Relaxed structures: CoNiSi4

A uniaxial stress strained CoNiSi4 along [001]. Positive strain is tensile. The atoms and the rest of the lattice relaxed, so that the only stress is the imposed one.

CoNiSi4 (P4/mmm), -2% uniaxial strain along [001], relaxed in PBE (VASP):
{"group": "P4/mmm", "cell": {"a": 3.836, "c": 5.278}, "sites": [["Co", "1a", 0, 0, 0], ["Ni", "1d", 0.5, 0.5, 0.5], ["Si", "4i", 0, 0.5, 0.2463]]}

CoNiSi4 (P4/mmm), -1% uniaxial strain along [001], relaxed in PBE (VASP):
{"group": "P4/mmm", "cell": {"a": 3.82, "c": 5.332}, "sites": [["Co", "1a", 0, 0, 0], ["Ni", "1d", 0.5, 0.5, 0.5], ["Si", "4i", 0, 0.5, 0.246]]}

CoNiSi4 (P4/mmm), +1% uniaxial strain along [001], relaxed in PBE (VASP):
{"group": "P4/mmm", "cell": {"a": 3.791, "c": 5.439}, "sites": [["Co", "1a", 0, 0, 0], ["Ni", "1d", 0.5, 0.5, 0.5], ["Si", "4i", 0, 0.5, 0.2454]]}

CoNiSi4 (P4/mmm), +2% uniaxial strain along [001], relaxed in PBE (VASP):
{"group": "P4/mmm", "cell": {"a": 3.777, "c": 5.493}, "sites": [["Co", "1a", 0, 0, 0], ["Ni", "1d", 0.5, 0.5, 0.5], ["Si", "4i", 0, 0.5, 0.2452]]}

CoNiSi4 (P4/mmm), +2% uniaxial strain along [001], other dimensions held, relaxed in PBE (VASP):
{"group": "P4/mmm", "cell": {"a": 3.805, "c": 5.493}, "sites": [["Co", "1a", 0, 0, 0], ["Ni", "1d", 0.5, 0.5, 0.5], ["Si", "4i", 0, 0.5, 0.2452]]}
